Computed properties of LiAgH2O2 (Pma2)

LiAgH2O2 was modelled from NaAgH2O2 (Pma2; itself made from NaOH by substitution) by replacing Na by Li.

The geometry is from PBEsol (VASP, 520 eV cutoff) under symmetry constraints. Single-point runs followed with the hybrid HSE06@PBE (GPAW). Values from the machine-learned potential SevenNet-0 follow a separate relaxation.

Computing times, on virtual CPUs of a shared server
Method | k-points | One run
PBEsol (VASP) | 4×4×8 | not given
HSE06@PBE (GPAW) | 2×2×5 | 2.2 min on 2 CPUs
SevenNet-0 | n/a | under 1 s on 1 CPU
One run is the wall time to compute the 12-atom cell from scratch, at fixed geometry with those k-points, plus any analysis of its bands, orbitals and charges, which differs between methods.

A machine-learned potential finds that this structure, once disturbed, distorts and gains at least 42 meV per atom. The HSE06@PBE k-mesh misses a band edge, which was reached by a step of 0.15 eV along the PBEsol bands. In PBEsol, the conduction edge lies off the points of symmetry and was only roughly located, which at times puts the electron mass 10% or more off.

Property | Method and value
Band gap (eV) | PBEsol gives 1.63, HSE06@PBE gives 2.98
Formation energy (eV/atom) | PBEsol gives −1.028, SevenNet-0 gives −1.022
Volume per atom (Å³) | PBEsol gives 9.21, SevenNet-0 gives 10.44
Bulk modulus (GPa) | SevenNet-0 gives 29
Harmonic-mean electron mass (m_e) | PBEsol gives 1.078

In PBEsol the gap is indirect; the valence edge is mainly Ag d and O p. Local-orbital LDA in the program SIESTA has no result, as its relaxation didn't settle in 14 steps.

At 0 K, SevenNet-0 finds no imaginary vibration in a supercell of 24 atoms.

Orthorhombic, Pma2 (No. 28), with a = 5.690 Å, b = 6.687 Å, c = 2.906 Å
H 2c (1/4, 0.699, 0.476), 2c (1/4, 0.296, 0.454)
O 2c (3/4, 0.228, 0.176), 2c (1/4, 0.416, 0.644)
Li 2b (0, 1/2, 0.062)
Ag 2a (0, 0, 0.187)